Relaxed structures: Pb2ScTaO6

In Pb2ScTaO6, one Pb atom in 6 was replaced by Al or Sb. All runs used one cell of 30 atoms, in which the atoms and the lattice relaxed.

Al substituting for Pb in Pb2ScTaO6 (Amm2), 1 in 6, spin-polarized, relaxed in PBE (VASP):
30
Lattice="0.0495 0 -5.9556 8.1589 0 -0.068 -0.0247 -8.7615 2.9778" pbc="T T T"
O 4.134 -4.363 -4.279
O 8.096 -4.4 -4.267
O 4.12 -1.637 -4.161
O 0.047 -1.454 -4.197
Pb 5.971 -3.024 -3.258
Pb 2.293 -2.977 -3.2
Ta 8.17 -5.872 -3.061
Sc 4.175 0 -3.06
Ta 0.044 0 -2.986
Sc 4.061 -5.87 -2.908
O 6.213 -5.915 -2.687
O 6.241 0 -2.69
O 1.931 -5.716 -2.633
O 1.966 0 -2.491
O 4.109 -4.399 -1.302
O 8.071 -4.361 -1.289
O 8.119 -1.464 -1.316
O 0.022 -7.308 -1.219
O 4.095 -7.125 -1.183
O 3.93 -1.286 -1.195
Al 2.684 0 -0.785
Pb 5.946 -5.738 -0.28
Pb 6.056 0 -0.297
Pb 2.268 -5.785 -0.222
Ta 8.145 -2.89 -0.083
Sc 4.036 -2.892 0.07
O 1.907 -3.045 0.345
O 6.189 -2.847 0.291
O 8.094 -7.297 1.662
O 3.905 -7.475 1.783

Sb substituting for Pb in Pb2ScTaO6 (Amm2), 1 in 6, relaxed in PBE (VASP):
30
Lattice="0.038 0 -5.8538 8.3378 0 -0.0514 -0.019 -8.6884 2.9269" pbc="T T T"
O 4.063 -4.425 -4.34
O 8.295 -4.355 -4.279
O 8.261 -1.421 -4.267
O 4.195 -1.626 -4.069
Pb 6.291 -2.968 -3.159
Pb 2.477 -2.976 -2.989
Sc 4.294 0 -2.932
Ta 8.307 0 -2.909
Ta 0.059 -5.78 -2.848
Sc 4.229 -5.792 -2.823
O 1.962 -5.8 -2.684
O 6.328 -5.773 -2.698
O 6.332 0 -2.653
O 1.943 0 -2.496
O 4.044 -4.263 -1.413
O 8.276 -4.334 -1.352
O 8.242 -7.267 -1.34
O 8.231 -1.444 -1.326
O 3.904 -1.299 -1.185
O 4.176 -7.062 -1.142
Sb 2.511 0 -0.483
Pb 6.272 -5.72 -0.232
Pb 2.458 -5.712 -0.063
Pb 6.481 0 -0.141
Ta 0.04 -2.909 0.079
Sc 4.21 -2.896 0.104
O 1.943 -2.889 0.243
O 6.309 -2.915 0.228
O 8.212 -7.244 1.601
O 3.885 -7.389 1.742
